Relaxed structures: SbSe2

In SbSe2, a fraction x of the Se atoms was replaced by S. Every composition used one cell of 6 atoms with 4 of these sites, and the atoms and the lattice relaxed.

SbSe2 (C2/m), relaxed in rVV10 (our DFT code):
{"group": "C2/m", "cell": {"a": 11.307, "b": 4.114, "c": 7.978, "beta": 107.72}, "sites": [["Sb", "4i", 0.1068, 0, 0.3282], ["Se", "4i", 0.1117, 0.5, 0.0706], ["Se", "4i", 0.1504, 0.5, 0.6099]]}

SbSe2 (C2/m), relaxed in HSE06+D3(BJ) (our DFT code):
{"group": "C2/m", "cell": {"a": 10.816, "b": 3.961, "c": 7.688, "beta": 107.53}, "sites": [["Sb", "4i", 0.102, 0, 0.3272], ["Se", "4i", 0.1133, 0.5, 0.0704], ["Se", "4i", 0.1509, 0.5, 0.6097]]}

SbSe2 (C2/m), relaxed in rev-vdW-DF2 (CP2K):
{"group": "C2/m", "cell": {"a": 11.293, "b": 4.087, "c": 7.986, "beta": 108.38}, "sites": [["Sb", "4i", 0.1053, 0, 0.3264], ["Se", "4i", 0.1125, 0.5, 0.0699], ["Se", "4i", 0.1498, 0.5, 0.6071]]}

Sb2Se3S (Cm), relaxed in r2SCAN+D3(BJ) (our DFT code):
{"group": "Cm", "cell": {"a": 11.084, "b": 3.997, "c": 7.887, "beta": 109.7}, "sites": [["S", "2a", 0.1603, 0.5, 0.5946], ["Sb", "2a", 0.107, 0, 0.333], ["Sb", "2a", 0.3936, 0.5, 0.675], ["Se", "2a", 0.1072, 0.5, 0.0737], ["Se", "2a", 0.3504, 0, 0.3967], ["Se", "2a", 0.3815, 0, 0.9269]]}

Sb2Se3S (Cm), relaxed in rVV10 (our DFT code):
{"group": "Cm", "cell": {"a": 11.103, "b": 4.078, "c": 7.925, "beta": 107.77}, "sites": [["S", "2a", 0.1573, 0.5, 0.5994], ["Sb", "2a", 0.1081, 0, 0.3342], ["Sb", "2a", 0.3921, 0.5, 0.674], ["Se", "2a", 0.1081, 0.5, 0.0708], ["Se", "2a", 0.3541, 0, 0.3915], ["Se", "2a", 0.3802, 0, 0.9301]]}

Sb2Se3S (Cm), relaxed in HSE06+D3(BJ) (our DFT code):
{"group": "Cm", "cell": {"a": 10.651, "b": 3.931, "c": 7.638, "beta": 107.73}, "sites": [["S", "2a", 0.1577, 0.5, 0.5994], ["Sb", "2a", 0.1037, 0, 0.3337], ["Sb", "2a", 0.3971, 0.5, 0.6751], ["Se", "2a", 0.1094, 0.5, 0.0704], ["Se", "2a", 0.3534, 0, 0.3916], ["Se", "2a", 0.3788, 0, 0.9298]]}

SbSeS (Cm), relaxed in r2SCAN+D3(BJ) (our DFT code):
{"group": "Cm", "cell": {"a": 11.114, "b": 3.956, "c": 7.854, "beta": 111.39}, "sites": [["S", "2a", 0.3375, 0, 0.4077], ["S", "2a", 0.4006, 0, 0.9207], ["Sb", "2a", 0.1021, 0, 0.323], ["Sb", "2a", 0.3947, 0.5, 0.6739], ["Se", "2a", 0.115, 0.5, 0.0692], ["Se", "2a", 0.1501, 0.5, 0.6055]]}

SbSeS (Cm), relaxed in rVV10 (our DFT code):
{"group": "Cm", "cell": {"a": 11.14, "b": 4.036, "c": 7.885, "beta": 109.6}, "sites": [["S", "2a", 0.099, 0.5, 0.0766], ["S", "2a", 0.1601, 0.5, 0.5971], ["Sb", "2a", 0.1067, 0, 0.3276], ["Sb", "2a", 0.3971, 0.5, 0.6759], ["Se", "2a", 0.3535, 0, 0.3892], ["Se", "2a", 0.3836, 0, 0.9336]]}

SbSeS (Cm), relaxed in HSE06+D3(BJ) (our DFT code):
{"group": "Cm", "cell": {"a": 10.685, "b": 3.894, "c": 7.607, "beta": 109.45}, "sites": [["S", "2a", 0.1009, 0.5, 0.0763], ["S", "2a", 0.1602, 0.5, 0.5971], ["Sb", "2a", 0.1024, 0, 0.3266], ["Sb", "2a", 0.4014, 0.5, 0.677], ["Se", "2a", 0.353, 0, 0.3896], ["Se", "2a", 0.3822, 0, 0.9333]]}

SbSeS (Cm), relaxed in rev-vdW-DF2 (CP2K):
{"group": "Cm", "cell": {"a": 11.089, "b": 4.01, "c": 7.881, "beta": 109.96}, "sites": [["S", "2a", 0.0999, 0.5, 0.0748], ["S", "2a", 0.159, 0.5, 0.5962], ["Sb", "2a", 0.1048, 0, 0.3262], ["Sb", "2a", 0.3991, 0.5, 0.6776], ["Se", "2a", 0.3544, 0, 0.3915], ["Se", "2a", 0.3827, 0, 0.9336]]}

Sb2SeS3 (Cm), relaxed in r2SCAN+D3(BJ) (our DFT code):
{"group": "Cm", "cell": {"a": 10.852, "b": 3.922, "c": 7.746, "beta": 110.67}, "sites": [["S", "2a", 0.1069, 0.5, 0.0783], ["S", "2a", 0.1583, 0.5, 0.5939], ["S", "2a", 0.3438, 0, 0.4015], ["Sb", "2a", 0.1056, 0, 0.3254], ["Sb", "2a", 0.3971, 0.5, 0.6697], ["Se", "2a", 0.3884, 0, 0.9311]]}

Sb2SeS3 (Cm), relaxed in rVV10 (our DFT code):
{"group": "Cm", "cell": {"a": 10.86, "b": 4.001, "c": 7.776, "beta": 108.77}, "sites": [["S", "2a", 0.107, 0.5, 0.0751], ["S", "2a", 0.1554, 0.5, 0.5986], ["S", "2a", 0.3471, 0, 0.3968], ["Sb", "2a", 0.1074, 0, 0.3266], ["Sb", "2a", 0.3961, 0.5, 0.6688], ["Se", "2a", 0.3871, 0, 0.9342]]}

Sb2SeS3 (Cm), relaxed in HSE06+D3(BJ) (our DFT code):
{"group": "Cm", "cell": {"a": 10.452, "b": 3.865, "c": 7.507, "beta": 108.83}, "sites": [["S", "2a", 0.1087, 0.5, 0.0754], ["S", "2a", 0.1558, 0.5, 0.5983], ["S", "2a", 0.3466, 0, 0.3973], ["Sb", "2a", 0.1029, 0, 0.3255], ["Sb", "2a", 0.4002, 0.5, 0.6695], ["Se", "2a", 0.3859, 0, 0.934]]}

SbS2 (C2/m), relaxed in r2SCAN+D3(BJ) (our DFT code):
{"group": "C2/m", "cell": {"a": 10.88, "b": 3.882, "c": 7.677, "beta": 112.06}, "sites": [["S", "4i", 0.1026, 0.5, 0.0726], ["S", "4i", 0.1585, 0.5, 0.5974], ["Sb", "4i", 0.1017, 0, 0.324]]}

SbS2 (C2/m), relaxed in rVV10 (our DFT code):
{"group": "C2/m", "cell": {"a": 10.895, "b": 3.961, "c": 7.699, "beta": 110.28}, "sites": [["S", "4i", 0.1028, 0.5, 0.0693], ["S", "4i", 0.1556, 0.5, 0.6019], ["Sb", "4i", 0.103, 0, 0.325]]}

SbS2 (C2/m), relaxed in HSE06+D3(BJ) (our DFT code):
{"group": "C2/m", "cell": {"a": 10.49, "b": 3.83, "c": 7.441, "beta": 110.27}, "sites": [["S", "4i", 0.1046, 0.5, 0.0699], ["S", "4i", 0.156, 0.5, 0.6016], ["Sb", "4i", 0.0991, 0, 0.324]]}

SbS2 (C2/m), relaxed in rev-vdW-DF2 (CP2K):
{"group": "C2/m", "cell": {"a": 10.795, "b": 3.934, "c": 7.702, "beta": 110.4}, "sites": [["S", "4i", 0.1036, 0.5, 0.0687], ["S", "4i", 0.1542, 0.5, 0.601], ["Sb", "4i", 0.1004, 0, 0.3238]]}
